Relaxed structures: Sc4RuZnGa2

Films of Sc4RuZnGa2 with (10-10) faces were cut to different thicknesses. Each has the bulk's composition, and bare surfaces. Indices refer to the conventional cell of the ordered crystal (R-3m). On the cubic axes of the simpler crystal in which Zn and Ru aren't told apart, (10-10) is of the type {211}. The in-plane lattice was held at the bulk's, and all atoms relaxed.

Sc4RuZnGa2 (R-3m), relaxed in r2SCAN:
{"group": "R-3m", "cell": {"a": 4.662, "c": 22.791}, "sites": [["Ga", "6c", 0, 0, 0.2493], ["Ru", "3a", 0, 0, 0], ["Sc", "6c", 0, 0, 0.1222], ["Sc", "6c", 0, 0, 0.373], ["Zn", "3b", 0, 0, 0.5]]}

The (10-10) surface of Sc4RuZnGa2 (R-3m), 4.0 Å film, relaxed in r2SCAN:
24
Lattice="4.6617 0 0 0 22.7913 0 0 0 15.6688" pbc="T T F"
Sc 2.331 0.998 6.135
Zn 2.331 3.879 6.414
Sc 2.331 6.855 6.445
Ga 2.331 20.78 6.386
Sc 2.331 17.903 6.639
Sc 2.331 12.527 6.723
Ga 2.331 9.585 6.756
Ru 2.331 15.226 7.446
Sc 0 21.819 7.471
Ga 0 1.891 7.611
Sc 0 4.8 7.667
Ru 0 7.597 7.834
Zn 0 18.993 7.834
Sc 0 10.394 8.002
Ga 0 13.304 8.058
Sc 0 16.167 8.198
Ru 2.331 22.76 8.223
Sc 2.331 2.667 8.946
Ga 2.331 5.61 8.913
Sc 2.331 20.082 9.029
Sc 2.331 8.339 9.224
Zn 2.331 11.315 9.255
Ga 2.331 17.206 9.283
Sc 2.331 14.196 9.533

The (10-10) surface of Sc4RuZnGa2 (R-3m), 4.0 Å film, relaxed in PBEsol:
24
Lattice="4.6227 0 0 0 22.5879 0 0 0 15.6688" pbc="T T F"
Sc 2.311 0.982 6.077
Zn 2.311 3.821 6.432
Ga 2.311 20.56 6.364
Sc 2.311 6.787 6.475
Ga 2.311 9.518 6.748
Sc 2.311 17.708 6.666
Sc 2.311 12.456 6.753
Sc 0 21.622 7.415
Ga 0 1.869 7.538
Ru 2.311 15.08 7.496
Sc 0 4.75 7.676
Ru 0 7.529 7.834
Zn 0 18.823 7.834
Sc 0 10.308 7.993
Ga 0 13.19 8.131
Ru 2.311 22.567 8.173
Sc 0 16.025 8.254
Sc 2.311 2.603 8.916
Ga 2.311 5.54 8.921
Sc 2.311 19.938 9.002
Sc 2.311 8.271 9.194
Zn 2.311 11.237 9.237
Ga 2.311 17.086 9.305
Sc 2.311 14.076 9.592

The (10-10) surface of Sc4RuZnGa2 (R-3m), 5.3 Å film, relaxed in r2SCAN:
32
Lattice="4.6617 0 0 0 22.7913 0 0 0 17.0032" pbc="T T F"
Sc 2.331 12.499 6.129
Sc 2.331 6.899 6.508
Ru 2.331 15.052 6.609
Ga 2.331 9.638 6.714
Sc 2.331 17.694 6.735
Sc 2.331 0.815 6.757
Zn 2.331 3.843 6.905
Ga 0 13.739 6.922
Ga 2.331 20.7 6.938
Ga 0 2.26 7.438
Sc 0 10.845 7.578
Sc 0 5.209 7.683
Ru 0 7.914 7.714
Zn 0 19.123 7.753
Sc 0 22.035 7.849
Sc 0 16.204 8.143
Sc 2.331 14.185 8.86
Sc 2.331 8.353 9.154
Sc 2.331 2.388 9.32
Zn 2.331 11.266 9.25
Ru 2.331 22.474 9.29
Sc 2.331 19.544 9.425
Ga 2.331 5.337 9.565
Zn 0 3.754 10.098
Ga 0 9.689 10.066
Ga 2.331 16.649 10.081
Sc 0 6.782 10.247
Sc 0 12.695 10.268
Ga 0 20.75 10.289
Ru 0 15.337 10.394
Sc 0 0.698 10.496
Sc 0 17.889 10.874

The (10-10) surface of Sc4RuZnGa2 (R-3m), 5.3 Å film, relaxed in PBEsol:
32
Lattice="4.6227 0 0 0 22.5879 0 0 0 17.0032" pbc="T T F"
Sc 2.311 12.399 6.139
Sc 2.311 6.858 6.536
Ru 2.311 14.956 6.651
Sc 2.311 17.521 6.672
Sc 2.311 0.827 6.755
Ga 2.311 9.57 6.783
Zn 2.311 3.812 6.943
Ga 0 13.654 6.913
Ga 2.311 20.514 6.937
Ga 0 2.252 7.473
Sc 0 10.812 7.624
Sc 0 5.185 7.679
Ru 0 7.862 7.744
Zn 0 18.963 7.714
Sc 0 21.853 7.817
Sc 0 16.094 8.136
Sc 2.311 14.023 8.867
Sc 2.311 8.264 9.186
Sc 2.311 2.345 9.324
Zn 2.311 11.155 9.289
Ru 2.311 22.255 9.26
Sc 2.311 19.305 9.38
Ga 2.311 5.277 9.53
Zn 0 3.717 10.06
Ga 0 9.603 10.067
Ga 2.311 16.463 10.091
Sc 0 6.702 10.248
Ga 0 20.547 10.22
Sc 0 12.596 10.331
Ru 0 15.161 10.352
Sc 0 0.672 10.467
Sc 0 17.718 10.865

The (10-10) surface of Sc4RuZnGa2 (R-3m), 6.7 Å film, relaxed in r2SCAN:
40
Lattice="4.6617 0 0 0 22.7913 0 0 0 18.3376" pbc="T T F"
Zn 2.331 3.822 6.434
Sc 2.331 6.821 6.417
Ga 2.331 9.56 6.49
Sc 2.331 12.463 6.485
Sc 2.331 17.936 6.543
Sc 2.331 0.832 6.571
Ga 2.331 20.815 6.723
Ru 2.331 15.403 6.97
Ga 0 2.018 7.51
Zn 0 19.084 7.603
Sc 0 4.911 7.669
Sc 0 10.396 7.7
Ru 0 7.563 7.79
Ga 0 13.228 7.787
Sc 0 16.088 7.849
Sc 0 21.885 7.926
Sc 2.331 2.896 9.024
Ga 2.331 5.821 9.066
Ru 2.331 0 9.169
Sc 2.331 8.547 9.15
Zn 2.331 11.396 9.169
Sc 2.331 14.244 9.187
Ga 2.331 16.97 9.272
Sc 2.331 19.895 9.314
Sc 0 0.906 10.412
Sc 0 6.704 10.489
Ru 0 15.228 10.548
Ga 0 9.564 10.551
Sc 0 12.395 10.637
Zn 0 3.708 10.735
Sc 0 17.88 10.669
Ga 0 20.773 10.827
Ru 2.331 7.388 11.367
Ga 2.331 1.977 11.614
Sc 2.331 4.856 11.794
Ga 2.331 13.231 11.848
Sc 2.331 21.959 11.766
Sc 2.331 10.328 11.853
Sc 2.331 15.971 11.921
Zn 2.331 18.97 11.904

The (10-10) surface of Sc4RuZnGa2 (R-3m), 6.7 Å film, relaxed in PBEsol:
40
Lattice="4.6227 0 0 0 22.5879 0 0 0 18.3376" pbc="T T F"
Sc 2.311 6.77 6.397
Zn 2.311 3.782 6.455
Ga 2.311 9.506 6.454
Sc 2.311 12.405 6.514
Sc 2.311 0.82 6.623
Sc 2.311 17.716 6.575
Ga 2.311 20.6 6.734
Ru 2.311 15.192 7.03
Ga 0 2.008 7.553
Sc 0 4.878 7.649
Zn 0 18.89 7.629
Sc 0 10.338 7.685
Ru 0 7.509 7.767
Ga 0 13.144 7.844
Sc 0 15.952 7.915
Sc 0 21.677 7.938
Sc 2.311 2.912 9.04
Ga 2.311 5.769 9.024
Sc 2.311 8.488 9.085
Ru 2.311 0 9.169
Zn 2.311 11.294 9.169
Sc 2.311 14.099 9.253
Ga 2.311 16.819 9.313
Sc 2.311 19.675 9.297
Sc 0 0.91 10.4
Sc 0 6.636 10.422
Ga 0 9.444 10.493
Ru 0 15.078 10.57
Zn 0 3.697 10.709
Sc 0 12.25 10.652
Sc 0 17.71 10.688
Ga 0 20.58 10.785
Ru 2.311 7.396 11.308
Ga 2.311 1.988 11.604
Sc 2.311 21.768 11.714
Sc 2.311 4.872 11.763
Sc 2.311 10.183 11.824
Ga 2.311 13.082 11.884
Sc 2.311 15.818 11.941
Zn 2.311 18.806 11.883
